Zn2HgO3 (R-3m)

Zn2HgO3 was modelled from Cd2HgO3 (R-3m) by replacing Cd by Zn.

How was it computed?
r2SCAN: meta-GGA DFT (our DFT code), gave the structure
HSE06: hybrid DFT (our DFT code), relaxed for itself
PBEsol: plane-wave DFT (our DFT code), relaxed for itself
SevenNet-0: machine-learned potential, relaxed for itself

Computing times, on virtual CPUs of a shared AMD EPYC server
Method | k-points | One run
r2SCAN (our DFT code) | 13×13×13 | 86 s on 1 CPU
PBEsol (our DFT code) | 13×13×13 | 67 s on 1 CPU
mBEEF (VASP) | 13×13×13 | not given
r2SCAN+D3(BJ)-ATM (our DFT code) | 13×13×13 | 47 s on 1 CPU
HSE06 (our DFT code) | 12×12×12 | 32 s on 12 CPUs
SevenNet-0 | n/a | under 1 s on 1 CPU
One run is the wall time to compute the 6-atom cell from scratch, at fixed geometry with those k-points, plus any analysis of its bands, orbitals and charges, which differs between methods.

Spin-orbit coupling is left out of the properties listed below, though the crystal holds Hg.

Where are the atoms?
Trigonal, R-3m (No. 166, hexagonal axes), with a = 3.132 Å, c = 25.473 Å
O 3b (0, 0, 1/2), 6c (0, 0, 0.0781)
Zn 6c (0, 0, 0.2142)
Hg 3a (0, 0, 0)

Zn has 6 O at 2.09 to 2.18 Å.

What is known of its stability?
At 0 K, r2SCAN finds no imaginary vibration at the zone centre, though SevenNet-0 finds it unstable, with imaginary vibration in a supercell of 24 atoms (down to 45i cm⁻¹).

What does the calculation predict?
Property | Method and value
Band gap (eV) | r2SCAN gives 0.87, HSE06 gives 2.12, PBEsol gives 0.40
Formation energy (eV/atom) | r2SCAN gives −1.137, HSE06 gives −1.000, PBEsol gives −1.022, SevenNet-0 gives −0.982
Volume per atom (Å³) | r2SCAN gives 12.02, HSE06 gives 12.14, PBEsol gives 11.94, SevenNet-0 gives 12.67
Bulk modulus (GPa) | PBEsol gives 140, SevenNet-0 gives 120
Harmonic-mean electron mass (m_e) | r2SCAN gives 0.248, HSE06 gives 0.265, PBEsol gives 0.211
Shear modulus (GPa) | PBEsol gives 22, SevenNet-0 gives 15
Highest TO phonon at Γ (cm⁻¹) | r2SCAN gives 673, PBEsol gives 658, SevenNet-0 gives 632

In r2SCAN the gap is indirect; the valence edge is mainly O p. In VASP, PBEsol gives a band gap of 0.26 eV (while in our DFT code it gives 0.40 eV).